Crystal record: Ag4Cd2Sn2SOTe6 (Cm)

Ag4Cd2Sn2SOTe6 was modelled from Ag2HgSnSTe3 (Cm) by replacing 50% of the S by O in an ordered pattern, then replacing Hg by Cd.

How was it computed?
VASP relaxed the cell in r2SCAN, with PBE PAW potentials (O, S, Ag, Cd, Sn_d, Te), a 520 eV cutoff, Gaussian smearing of 0.1 eV. That geometry also served for the hybrid HSE06 (VASP). A copy was also relaxed with PBEsol (VASP).

Computing times, on virtual CPUs of a shared AMD EPYC server
Method | k-points | One run
r2SCAN (VASP) | 5×5×4 | not given
r2SCAN (GPAW) | 5×5×4 | 58 min on 8 CPUs
PBEsol (VASP) | 5×5×4 | not given
HSE06 (VASP) | 3×3×2 | not given
One run is the wall time to compute the 16-atom cell from scratch, at fixed geometry with those k-points, plus any analysis of its bands, orbitals and charges, which differs between methods.

An atom moved by 0.8 Å as the cell relaxed, so its bonds may not be those that it was built with. Spin-orbit coupling is left out of the properties listed below, though the crystal holds Te. The formation energy's elemental references include the S8 molecule.

What does the calculation predict?
Property | r2SCAN | HSE06 | PBEsol
Band gap (eV) | 0.00 | 0.23 | 0.00
Formation energy (eV/atom) | −0.329 | n/a | −0.220
Volume per atom (Å³) | 29.78 | n/a | 28.77

It has no band gap in r2SCAN.

What is known of its stability?
At 0 K, the machine-learned potential MACE-MPA-0 finds no imaginary vibration at the zone centre.

Where are the atoms?
data_Ag4Cd2Sn2SOTe6
_symmetry_space_group_name_H-M 'Cm'
_symmetry_Int_Tables_number 8
_cell_length_a 12.441
_cell_length_b 8.862
_cell_length_c 8.643
_cell_angle_alpha 90
_cell_angle_beta 90.87
_cell_angle_gamma 90
loop_
_atom_site_label
_atom_site_fract_x
_atom_site_fract_y
_atom_site_fract_z
O1 0.1429 0 0.0156
S1 0.6146 0 0.4975
Ag1 0.4933 0.2281 0.501
Ag2 0.0141 0.1925 0.9996
Sn1 0.2324 0 0.2131
Sn2 0.7307 0 0.729
Te1 0.1052 0 0.4826
Te2 0.591 0 0.9766
Te3 0.3658 0.2541 0.7566
Te4 0.3665 0.2506 0.2375
Cd1 0.2246 0 0.7813
Cd2 0.7251 0 0.2474